Relaxed structures from a DFT study of Hf on Ga's site in Ga2O3 (R-3c)

They can include metastable forms and reference structures, such as a clean host or a free molecule. Learned potentials proposed many of the starting structures, and made any amorphous part.

A periodic cell (Ga31HfO48, charge +1), relaxed in r2SCAN:
80
Lattice="-4.9855 -8.6352 0 -9.971 0 0 -4.9855 -2.8784 -8.9624" pbc="T T T"
Ga -14.954 -8.636 -8.665
Ga -9.986 -8.588 -8.708
Ga -7.51 -4.358 -8.709
Ga -12.411 -4.328 -8.708
O -8.966 -9.999 -7.87
O -9.213 -7.056 -7.852
O -11.472 -5.764 -7.854
O -14.14 -4.505 -7.869
O -9.221 -4.451 -7.853
O -6.799 -2.767 -7.871
O -13.984 -10.073 -7.838
O -16.683 -8.755 -7.839
O -11.705 -8.779 -7.837
O -14.196 -7.076 -7.838
O -6.48 -5.75 -7.838
O -11.719 -2.74 -7.836
Ga -12.45 -7.191 -7.021
Ga -7.486 -7.189 -7.02
Ga -9.968 -2.892 -7.02
Hf -4.984 -2.881 -7.038
Ga -17.38 -10.036 -6.407
Ga -12.528 -10.036 -6.406
Ga -14.953 -5.836 -6.404
Ga -9.969 -5.759 -6.427
O -15.679 -10.208 -5.593
O -10.769 -10.197 -5.571
O -13.235 -8.481 -5.592
O -8.244 -8.512 -5.604
O -15.951 -7.224 -5.591
O -10.953 -7.197 -5.606
O -13.214 -5.878 -5.605
O -8.23 -5.891 -5.607
O -10.725 -4.189 -5.607
O -5.726 -4.233 -5.572
O -8.447 -2.887 -5.604
O -13.413 -2.846 -5.571
Ga -14.955 -8.638 -4.75
Ga -9.976 -8.622 -4.765
Ga -12.447 -4.32 -4.764
Ga -7.484 -4.332 -4.764
Ga -12.462 -7.189 -4.181
Ga -7.482 -7.2 -4.181
Ga -9.962 -2.885 -4.181
Ga -4.985 -2.879 -4.106
O -11.485 -8.629 -3.356
O -6.496 -8.637 -3.357
O -14.198 -7.324 -3.356
O -9.214 -7.323 -3.363
O -11.703 -5.626 -3.362
O -6.723 -5.634 -3.355
O -8.988 -4.322 -3.363
O -3.997 -4.323 -3.363
O -11.696 -3.007 -3.356
O -6.727 -3.011 -3.362
O -9.213 -1.31 -3.356
O -4.226 -1.303 -3.362
Ga -9.968 -5.758 -2.54
Ga -4.985 -5.764 -2.544
Ga -7.48 -1.435 -2.544
Ga -2.484 -1.44 -2.544
Ga -9.968 -8.631 -1.952
Ga -12.457 -4.325 -1.952
Ga -7.482 -4.321 -1.951
Ga -14.954 -8.637 -1.95
O -13.22 -8.757 -1.105
O -8.234 -8.772 -1.133
O -10.713 -7.068 -1.122
O -5.747 -7.078 -1.106
O -13.445 -5.755 -1.132
O -8.464 -5.749 -1.121
O -10.729 -4.462 -1.122
O -5.741 -4.444 -1.136
O -8.229 -2.751 -1.133
O -3.252 -2.759 -1.136
O -10.938 -1.443 -1.105
O -5.957 -1.443 -1.135
Ga -12.438 -7.176 -0.318
Ga -7.505 -7.188 -0.318
Ga -9.962 -2.911 -0.318
Ga -4.983 -2.881 -0.304

A periodic cell (Ga75HfO114, charge +1), relaxed in r2SCAN:
190
Lattice="7.4783 10.0743 4.4812 12.4638 -1.4392 -4.4812 -4.9855 11.5135 -4.4812" pbc="T T T"
O 8.288 8.456 -7.869
O 5.672 10.184 -7.869
O 8.476 11.584 -7.869
Hf 7.478 10.074 -7.033
Ga 7.475 7.117 -6.407
Ga 4.919 11.556 -6.407
Ga 10.041 11.55 -6.408
O 9.212 4.453 -5.603
O 6.487 5.729 -5.593
O 11.478 5.768 -5.603
O 4.235 7.065 -5.603
O 9.212 7.079 -5.606
O 6.734 8.726 -5.572
O 1.748 8.764 -5.604
O 11.706 8.77 -5.603
O 4.018 10.071 -5.606
O 9.018 10.105 -5.571
O 1.743 11.384 -5.604
O 6.683 11.393 -5.571
O 11.737 11.388 -5.593
O 4.211 13.105 -5.593
O 9.205 13.073 -5.606
O 6.494 14.389 -5.603
O 11.48 14.387 -5.603
O 9.209 15.692 -5.604
Ga 7.481 4.303 -4.764
Ga 12.463 4.337 -4.78
Ga 0.017 8.627 -4.78
Ga 4.974 8.623 -4.756
Ga 9.988 8.632 -4.756
Ga 2.479 12.958 -4.765
Ga 7.473 12.97 -4.756
Ga 12.475 12.962 -4.765
Ga 9.955 17.26 -4.78
Ga 12.445 1.49 -4.226
Ga 4.981 5.75 -4.179
Ga 9.967 5.755 -4.186
Ga -2.439 10.065 -4.226
Ga 2.493 10.079 -4.186
Ga 12.472 10.075 -4.179
Ga 4.981 14.4 -4.179
Ga 9.975 14.39 -4.186
Ga 12.429 18.668 -4.226
Ga 7.478 10.075 -4.094
O 8.449 0.006 -3.357
O 10.726 1.296 -3.352
O 8.235 3.006 -3.357
O 13.217 3.018 -3.367
O 5.966 4.315 -3.356
O 10.95 4.318 -3.366
O 3.248 5.63 -3.36
O 8.233 5.628 -3.362
O 13.217 5.631 -3.361
O 0.76 7.327 -3.361
O 5.738 7.323 -3.355
O 10.723 7.325 -3.36
O -1.502 8.633 -3.368
O 3.474 8.64 -3.36
O 8.462 8.632 -3.355
O 13.444 8.633 -3.36
O 0.757 9.947 -3.366
O 5.737 9.945 -3.355
O 10.732 9.944 -3.355
O 3.249 11.645 -3.362
O 8.236 11.649 -3.355
O 13.222 11.645 -3.356
O -1.749 11.653 -3.352
O 0.978 12.954 -3.357
O 5.965 12.958 -3.355
O 10.953 12.952 -3.362
O -1.727 14.269 -3.357
O 3.247 14.264 -3.356
O 8.238 14.26 -3.36
O 13.223 14.265 -3.357
O 5.744 15.962 -3.36
O 10.728 15.96 -3.366
O 15.713 15.95 -3.357
O 8.458 17.267 -3.361
O 13.458 17.277 -3.352
O 10.721 18.574 -3.367
Ga 4.983 2.882 -2.532
Ga 9.971 2.888 -2.535
Ga 14.951 2.888 -2.541
Ga -2.482 7.196 -2.541
Ga 2.494 7.198 -2.533
Ga 7.476 7.187 -2.527
Ga 12.462 7.196 -2.533
Ga 0.008 11.509 -2.535
Ga 4.979 11.521 -2.527
Ga 9.981 11.516 -2.527
Ga 14.955 11.51 -2.532
Ga 2.497 15.832 -2.532
Ga 7.48 15.83 -2.533
Ga 12.456 15.827 -2.535
Ga 9.966 20.14 -2.541
Ga 4.993 0.002 -1.952
Ga 17.444 12.959 -1.952
Ga -0.002 17.263 -1.952
Ga 2.494 4.326 -1.95
Ga 7.477 4.318 -1.941
Ga 12.458 4.319 -1.95
Ga 0.004 8.64 -1.95
Ga 4.984 8.633 -1.934
Ga 9.974 8.635 -1.934
Ga 14.949 8.632 -1.95
Ga 2.493 12.954 -1.941
Ga 7.477 12.956 -1.934
Ga 12.464 12.952 -1.941
Ga 4.992 17.266 -1.95
Ga 9.974 17.265 -1.95
O 4.24 1.569 -1.118
O 1.508 2.886 -1.13
O 6.495 2.883 -1.115
O -0.759 4.199 -1.127
O 4.227 4.189 -1.117
O 9.216 4.193 -1.12
O 1.734 5.891 -1.121
O 6.722 5.887 -1.118
O 11.706 5.885 -1.123
O 16.685 5.879 -1.127
O 4.003 7.197 -1.117
O 8.988 7.197 -1.118
O 13.973 7.192 -1.121
O 1.736 8.508 -1.123
O 6.724 8.506 -1.12
O 11.708 8.504 -1.118
O 16.689 8.499 -1.131
O 4.231 10.206 -1.118
O 9.213 10.205 -1.12
O 14.201 10.201 -1.117
O 1.516 11.511 -1.12
O 6.498 11.512 -1.12
O 11.483 11.513 -1.118
O 16.463 11.523 -1.117
O 4.23 12.823 -1.118
O 9.216 12.821 -1.118
O 14.199 12.819 -1.116
O 1.741 14.522 -1.115
O 6.724 14.523 -1.118
O 11.703 14.52 -1.12
O 4.007 15.834 -1.117
O 8.993 15.831 -1.123
O 1.731 17.132 -1.118
O 6.728 17.141 -1.122
O 4.237 18.839 -1.131
O 6.509 20.146 -1.127
Ga 2.513 1.462 -0.316
Ga 4.984 5.759 -0.296
Ga 9.972 5.759 -0.295
Ga 2.494 10.073 -0.295
Ga 7.478 10.075 -0.296
Ga 12.464 10.072 -0.297
Ga 17.419 10.081 -0.316
Ga 4.988 14.393 -0.296
Ga 9.969 14.392 -0.294
Ga 2.502 18.68 -0.316
Ga 4.995 2.889 0.298
Ga 2.49 7.198 0.295
Ga 7.478 7.194 0.298
Ga 12.464 7.193 0.295
Ga 4.983 11.515 0.297
Ga 9.973 11.515 0.297
Ga 14.943 11.517 0.298
Ga 2.497 15.819 0.298
Ga 7.481 15.834 0.295
O 5.745 4.453 1.122
O 3.473 5.759 1.12
O 8.46 5.757 1.123
O 5.743 7.069 1.124
O 10.729 7.065 1.117
O 3.246 8.765 1.117
O 8.233 8.767 1.122
O 13.219 8.764 1.12
O 5.968 10.075 1.122
O 10.949 10.075 1.123
O 3.249 11.383 1.123
O 8.234 11.383 1.123
O 13.214 11.385 1.122
O 5.742 13.081 1.124
O 10.726 13.084 1.123
O 3.476 14.387 1.122
O 8.46 14.395 1.117
O 5.744 15.702 1.12
Ga 4.983 8.636 1.93
Ga 9.972 8.633 1.93
Ga 7.48 12.955 1.93
Ga 7.478 10.075 2.521
O 6.507 8.632 3.374
O 9.213 9.955 3.374
O 6.714 11.636 3.374

A periodic cell (Ga31HfO48, charge +1), relaxed in HSE06:
80
Lattice="-4.9855 -8.6352 0 -9.971 0 0 -4.9855 -2.8784 -8.9624" pbc="T T T"
Ga -14.954 -8.636 -8.664
Ga -9.984 -8.589 -8.705
Ga -7.509 -4.355 -8.706
Ga -12.411 -4.329 -8.706
O -8.964 -9.994 -7.87
O -9.212 -7.056 -7.851
O -11.473 -5.764 -7.853
O -14.137 -4.509 -7.87
O -9.22 -4.45 -7.851
O -6.802 -2.767 -7.87
O -13.987 -10.071 -7.838
O -16.68 -8.753 -7.838
O -11.705 -8.778 -7.836
O -14.195 -7.08 -7.838
O -6.482 -5.751 -7.838
O -11.717 -2.74 -7.837
Hf -4.982 -2.882 -7.058
Ga -12.449 -7.191 -7.023
Ga -7.487 -7.19 -7.023
Ga -9.969 -2.892 -7.023
Ga -17.376 -10.033 -6.409
Ga -12.535 -10.035 -6.408
Ga -14.952 -5.843 -6.407
Ga -9.969 -5.758 -6.428
O -15.68 -10.207 -5.592
O -10.771 -10.197 -5.571
O -13.234 -8.483 -5.592
O -8.242 -8.514 -5.604
O -15.95 -7.224 -5.591
O -10.952 -7.196 -5.606
O -13.216 -5.879 -5.603
O -8.231 -5.893 -5.607
O -10.723 -4.189 -5.606
O -5.726 -4.234 -5.572
O -8.449 -2.886 -5.603
O -13.413 -2.846 -5.572
Ga -14.955 -8.637 -4.752
Ga -9.974 -8.621 -4.767
Ga -12.445 -4.321 -4.767
Ga -7.487 -4.332 -4.767
Ga -12.461 -7.19 -4.181
Ga -7.481 -7.2 -4.181
Ga -9.963 -2.882 -4.181
Ga -4.983 -2.879 -4.095
O -11.484 -8.631 -3.357
O -6.494 -8.637 -3.358
O -14.197 -7.325 -3.357
O -9.214 -7.323 -3.363
O -11.704 -5.625 -3.362
O -6.724 -5.633 -3.356
O -8.988 -4.321 -3.363
O -3.997 -4.322 -3.362
O -11.697 -3.007 -3.356
O -6.724 -3.012 -3.362
O -9.213 -1.308 -3.357
O -4.227 -1.303 -3.361
Ga -9.969 -5.758 -2.538
Ga -4.985 -5.766 -2.547
Ga -7.482 -1.436 -2.547
Ga -2.483 -1.438 -2.547
Ga -14.954 -8.636 -1.944
Ga -9.97 -8.631 -1.948
Ga -12.456 -4.321 -1.947
Ga -7.481 -4.323 -1.947
O -13.218 -8.758 -1.109
O -8.238 -8.773 -1.137
O -10.721 -7.068 -1.121
O -5.749 -7.076 -1.108
O -13.444 -5.751 -1.136
O -8.461 -5.755 -1.12
O -10.725 -4.456 -1.121
O -5.738 -4.445 -1.133
O -8.226 -2.755 -1.137
O -3.252 -2.754 -1.132
O -10.94 -1.444 -1.107
O -5.959 -1.445 -1.133
Ga -12.447 -7.176 -0.316
Ga -7.502 -7.197 -0.316
Ga -9.958 -2.904 -0.315
Ga -4.984 -2.88 -0.298

A periodic cell (Ga31HfO48, net moment 1 μB), relaxed in HSE06:
80
Lattice="-4.9855 -8.6352 0 -9.971 0 0 -4.9855 -2.8784 -8.9624" pbc="T T T"
Ga -14.954 -8.636 -8.664
Ga -9.987 -8.587 -8.706
Ga -7.51 -4.359 -8.707
Ga -12.409 -4.328 -8.707
O -8.967 -9.996 -7.873
O -9.213 -7.057 -7.852
O -11.473 -5.764 -7.855
O -14.135 -4.506 -7.869
O -9.22 -4.45 -7.852
O -6.802 -2.77 -7.869
O -13.987 -10.072 -7.84
O -16.68 -8.753 -7.838
O -11.705 -8.777 -7.836
O -14.196 -7.08 -7.838
O -6.483 -5.752 -7.84
O -11.718 -2.74 -7.836
Ga -12.45 -7.191 -7.024
Ga -7.487 -7.19 -7.025
Ga -9.969 -2.892 -7.024
Hf -4.983 -2.881 -7.047
Ga -17.374 -10.032 -6.405
Ga -12.535 -10.034 -6.404
Ga -14.952 -5.844 -6.404
Ga -9.969 -5.758 -6.426
O -15.678 -10.206 -5.592
O -10.77 -10.196 -5.573
O -13.236 -8.482 -5.592
O -8.243 -8.513 -5.605
O -15.949 -7.225 -5.589
O -10.95 -7.196 -5.605
O -13.215 -5.88 -5.604
O -8.23 -5.891 -5.608
O -10.725 -4.19 -5.608
O -5.727 -4.236 -5.574
O -8.448 -2.886 -5.602
O -13.411 -2.845 -5.574
Ga -14.954 -8.637 -4.75
Ga -9.974 -8.622 -4.768
Ga -12.447 -4.322 -4.768
Ga -7.486 -4.331 -4.767
Ga -12.461 -7.19 -4.181
Ga -7.482 -7.2 -4.181
Ga -9.964 -2.883 -4.181
Ga -4.984 -2.879 -4.095
O -11.486 -8.631 -3.358
O -6.497 -8.637 -3.359
O -14.196 -7.324 -3.356
O -9.214 -7.323 -3.362
O -11.704 -5.625 -3.362
O -6.724 -5.634 -3.356
O -8.989 -4.322 -3.364
O -3.998 -4.323 -3.363
O -11.698 -3.007 -3.357
O -6.726 -3.012 -3.36
O -9.213 -1.31 -3.356
O -4.227 -1.303 -3.36
Ga -9.969 -5.758 -2.541
Ga -4.985 -5.765 -2.548
Ga -7.482 -1.435 -2.548
Ga -2.483 -1.438 -2.548
Ga -14.954 -8.636 -1.945
Ga -9.969 -8.631 -1.948
Ga -12.456 -4.322 -1.948
Ga -7.481 -4.323 -1.947
O -13.218 -8.757 -1.107
O -8.236 -8.773 -1.134
O -10.72 -7.068 -1.122
O -5.749 -7.078 -1.107
O -13.443 -5.751 -1.132
O -8.461 -5.753 -1.119
O -10.726 -4.457 -1.123
O -5.739 -4.445 -1.134
O -8.227 -2.754 -1.135
O -3.252 -2.757 -1.133
O -10.937 -1.443 -1.104
O -5.957 -1.443 -1.131
Ga -12.445 -7.176 -0.317
Ga -7.503 -7.195 -0.317
Ga -9.958 -2.906 -0.317
Ga -4.983 -2.881 -0.301

A periodic cell (Ga31HfO48, charge +1), relaxed in DD-RSH-CAM:
80
Lattice="-4.9855 -8.6352 0 -9.971 0 0 -4.9855 -2.8784 -8.9624" pbc="T T T"
Ga -14.954 -8.636 -8.667
Ga -9.984 -8.585 -8.71
Ga -7.513 -4.357 -8.71
Ga -12.408 -4.331 -8.711
O -8.962 -9.994 -7.876
O -9.212 -7.054 -7.851
O -11.47 -5.765 -7.852
O -14.137 -4.511 -7.875
O -9.223 -4.451 -7.851
O -6.804 -2.765 -7.876
O -13.987 -10.071 -7.836
O -16.68 -8.753 -7.836
O -11.705 -8.778 -7.836
O -14.195 -7.079 -7.836
O -6.482 -5.751 -7.838
O -11.718 -2.74 -7.837
Ga -12.448 -7.191 -7.019
Ga -7.487 -7.188 -7.019
Ga -9.971 -2.893 -7.019
Hf -4.983 -2.881 -7.044
Ga -17.372 -10.03 -6.41
Ga -12.538 -10.034 -6.41
Ga -14.952 -5.847 -6.409
Ga -9.969 -5.758 -6.429
O -15.68 -10.206 -5.59
O -10.77 -10.195 -5.576
O -13.235 -8.484 -5.59
O -8.24 -8.512 -5.603
O -15.949 -7.224 -5.589
O -10.952 -7.196 -5.605
O -13.216 -5.882 -5.602
O -8.231 -5.892 -5.606
O -10.724 -4.19 -5.606
O -5.728 -4.236 -5.578
O -8.451 -2.885 -5.602
O -13.41 -2.847 -5.576
Ga -9.974 -8.621 -4.764
Ga -12.446 -4.322 -4.763
Ga -7.487 -4.331 -4.763
Ga -14.954 -8.637 -4.746
Ga -12.461 -7.191 -4.184
Ga -7.481 -7.199 -4.184
Ga -9.964 -2.883 -4.184
Ga -4.983 -2.878 -4.099
O -11.484 -8.632 -3.357
O -6.495 -8.637 -3.358
O -14.197 -7.324 -3.357
O -9.215 -7.324 -3.364
O -11.704 -5.624 -3.363
O -6.723 -5.632 -3.356
O -8.987 -4.321 -3.365
O -3.998 -4.319 -3.361
O -11.698 -3.006 -3.356
O -6.722 -3.012 -3.36
O -9.212 -1.309 -3.357
O -4.229 -1.305 -3.36
Ga -9.969 -5.758 -2.537
Ga -4.983 -5.764 -2.544
Ga -7.482 -1.438 -2.544
Ga -2.485 -1.436 -2.544
Ga -14.954 -8.637 -1.951
Ga -9.971 -8.631 -1.952
Ga -12.455 -4.32 -1.951
Ga -7.48 -4.324 -1.951
O -13.22 -8.76 -1.107
O -8.239 -8.773 -1.137
O -10.72 -7.067 -1.122
O -5.746 -7.078 -1.107
O -8.462 -5.756 -1.121
O -13.443 -5.75 -1.136
O -10.724 -4.457 -1.122
O -5.738 -4.446 -1.131
O -8.226 -2.756 -1.137
O -3.251 -2.754 -1.13
O -10.941 -1.441 -1.105
O -5.96 -1.444 -1.13
Ga -12.446 -7.176 -0.314
Ga -7.503 -7.196 -0.314
Ga -9.957 -2.905 -0.314
Ga -4.983 -2.881 -0.294

A periodic cell (Ga31HfO48, net moment 1 μB), relaxed in DD-RSH-CAM:
80
Lattice="-4.9855 -8.6352 0 -9.971 0 0 -4.9855 -2.8784 -8.9624" pbc="T T T"
Ga -14.954 -8.636 -8.669
Ga -9.985 -8.586 -8.71
Ga -7.512 -4.358 -8.71
Ga -12.409 -4.33 -8.711
O -8.965 -9.995 -7.875
O -9.213 -7.056 -7.852
O -11.472 -5.765 -7.855
O -14.136 -4.509 -7.871
O -9.221 -4.451 -7.852
O -6.803 -2.768 -7.872
O -13.988 -10.072 -7.839
O -16.679 -8.753 -7.838
O -11.705 -8.776 -7.836
O -14.196 -7.08 -7.837
O -6.483 -5.753 -7.841
O -11.717 -2.74 -7.837
Ga -12.449 -7.19 -7.02
Ga -7.487 -7.19 -7.02
Ga -9.969 -2.893 -7.02
Hf -4.983 -2.881 -7.045
Ga -17.372 -10.03 -6.41
Ga -12.539 -10.033 -6.409
Ga -14.952 -5.848 -6.409
Ga -9.969 -5.758 -6.43
O -15.679 -10.206 -5.591
O -10.77 -10.195 -5.575
O -13.235 -8.483 -5.591
O -8.24 -8.512 -5.603
O -15.948 -7.224 -5.589
O -10.951 -7.195 -5.604
O -13.215 -5.883 -5.603
O -8.231 -5.892 -5.607
O -10.725 -4.19 -5.607
O -5.727 -4.236 -5.577
O -8.45 -2.884 -5.6
O -13.411 -2.846 -5.576
Ga -9.973 -8.621 -4.764
Ga -12.446 -4.323 -4.764
Ga -7.487 -4.331 -4.763
Ga -14.954 -8.637 -4.747
Ga -12.461 -7.191 -4.184
Ga -7.482 -7.199 -4.184
Ga -9.964 -2.883 -4.184
Ga -4.984 -2.878 -4.096
O -11.485 -8.632 -3.359
O -6.496 -8.637 -3.359
O -14.197 -7.324 -3.356
O -9.214 -7.324 -3.362
O -11.705 -5.624 -3.362
O -6.724 -5.632 -3.357
O -8.988 -4.322 -3.364
O -3.997 -4.322 -3.362
O -11.699 -3.006 -3.358
O -6.725 -3.013 -3.359
O -9.214 -1.308 -3.356
O -4.229 -1.302 -3.359
Ga -9.969 -5.758 -2.538
Ga -4.984 -5.765 -2.545
Ga -7.482 -1.437 -2.545
Ga -2.484 -1.437 -2.545
Ga -9.971 -8.631 -1.951
Ga -12.456 -4.321 -1.951
Ga -7.481 -4.324 -1.95
Ga -14.954 -8.637 -1.949
O -13.218 -8.758 -1.107
O -8.238 -8.773 -1.134
O -10.721 -7.067 -1.122
O -5.748 -7.077 -1.107
O -8.461 -5.755 -1.119
O -13.443 -5.75 -1.132
O -10.724 -4.457 -1.123
O -5.738 -4.447 -1.132
O -8.226 -2.756 -1.135
O -3.251 -2.755 -1.131
O -10.938 -1.443 -1.104
O -5.959 -1.443 -1.129
Ga -12.445 -7.176 -0.313
Ga -7.503 -7.195 -0.313
Ga -9.958 -2.905 -0.314
Ga -4.983 -2.881 -0.297
